Mg3ZnCd4S8 (Pm)

Mg3ZnCd4S8 was built from Mg3Zn5S8 (Pm; itself made from ZnS by substitution) by replacing 80% of the Zn by Cd in an ordered pattern.

Method
VASP relaxed the cell in LDA, with PBE PAW potentials (Mg, S, Zn, Cd), a 450 eV cutoff, Gaussian smearing of 0.02 eV. That geometry also served for the hybrid HSE06 (VASP). A copy was also relaxed with the machine-learned potential PET-OMAD-S+D3(BJ).

Computing times, on virtual CPUs of a shared server
Method | k-points | One run
LDA (VASP) | 4×7×2 | 4 min on 2 CPUs
r2SCAN (VASP) | 4×7×2 | 8.5 min on 4 CPUs
HSE06 (VASP) | 2×4×1 | 6.2 min on 4 CPUs
PET-OMAD-S+D3(BJ) | n/a | under 1 s on 1 CPU
One run is the wall time to compute the 16-atom cell from scratch, at fixed geometry with those k-points, plus any analysis of its bands, orbitals and charges, which differs between methods.

The formation energy's elemental references include the S8 molecule.

Structure
The crystal is monoclinic (Pm). Its primitive cell in fractional coordinates:
a, b, c = 6.939, 3.997, 12.999 Å; α, β, γ = 90°, 90°, 90°
Mg 0.9993 0 0.4966
Mg 0.0001 0 0.9987
Mg 0.5004 0.5 0.9971
S 0.1672 0.5 0.9418
S 0.3445 0 0.448
S 0.0005 0 0.6819
S 0.0017 0 0.1855
S 0.6673 0 0.9401
S 0.8208 0.5 0.4449
S 0.4992 0.5 0.6768
S 0.4983 0.5 0.1828
Cd 0.1682 0.5 0.7501
Cd 0.3361 0 0.2558
Cd 0.6657 0 0.7478
Cd 0.83 0.5 0.2529
Zn 0.5005 0.5 0.4994

Stability
At 0 K, PET-OMAD-S+D3(BJ) finds no imaginary vibration in a supercell of 64 atoms. Its LDA energy of mixing from Mg3Zn5S8 and Mg3Cd5S8 in the Pm structure is +6 meV/atom.

Properties
Band gap (eV): LDA gives 1.72, HSE06 gives 3.05
Formation energy (eV/atom): LDA gives −1.009, PET-OMAD-S+D3(BJ) gives −0.994
Volume per atom (Å³): LDA gives 22.53, PET-OMAD-S+D3(BJ) gives 22.51
Bulk modulus (GPa): PET-OMAD-S+D3(BJ) gives 64

In LDA the gap is direct; the valence edge is mainly S p; the conduction edge is mainly S s and Cd s.